Tetragonal TiMoRh3Co3 from first principles

The starting structure is that of TaCo3 (Pm-3m), with Ta replaced by equal parts of Ti and Mo and half of the Co replaced by Rh in one ordered arrangement.

How was it computed?
We optimised the atoms and lattice with plane-wave PBEsol in our DFT code, keeping the symmetry. We then ran SCAN (VASP) on the result. For comparison we relaxed it with the machine-learned potential PET-OMat-S.

Computing times, on virtual CPUs of a shared Intel Xeon (Granite Rapids) server
Method | k-points | One run
PBEsol (our DFT code) | 11×11×5 | 2.2 min on 1 CPU
SCAN (VASP) | 11×11×5 | not given
PET-OMat-S | n/a | under 1 s on 1 CPU
One run is the wall time to compute the 8-atom cell from scratch, at fixed geometry with those k-points, plus any analysis of its bands, orbitals and charges, which differs between methods.

The density of states is a broadened average over interpolated bands, and can be 20% or more from the value at the Fermi level itself. The properties listed below are for a state with no moment on Co.

Where are the atoms?
The crystal is tetragonal (P4mm). Its primitive cell in POSCAR format:
TiMoRh3Co3
1.0
-3.6865 0 0
0 -3.6865 0
0 0 7.3303
Ti Co Mo Rh
1 3 1 3
Direct
0 0 0.0116
0.5 0 0.2609
0 0.5 0.2609
0.5 0.5 0.4888
0 0 0.4851
0.5 0.5 0.0122
0.5 0 0.7403
0 0.5 0.7403

What does the calculation predict?
Property | PBEsol | PET-OMat-S | SCAN
Formation energy (eV/atom) | −0.325 | −0.298 | n/a
Volume per atom (Å³) | 12.45 | 12.93 | n/a
Bulk modulus (GPa) | 272 | 220 | n/a
Density of states at E_F (states/eV per atom) | 0.79 | n/a | 0.61
Shear modulus (GPa) | 155 | 127 | n/a
Debye temperature from elasticity (K) | 549 | 499 | n/a
Highest phonon at Γ (cm⁻¹) | 266 | 247 | n/a

It has no band gap in PBEsol, and the states at the Fermi level are mainly Co d and Rh d.

What is known of its stability?
At 0 K, PBEsol finds no imaginary vibration at the zone centre.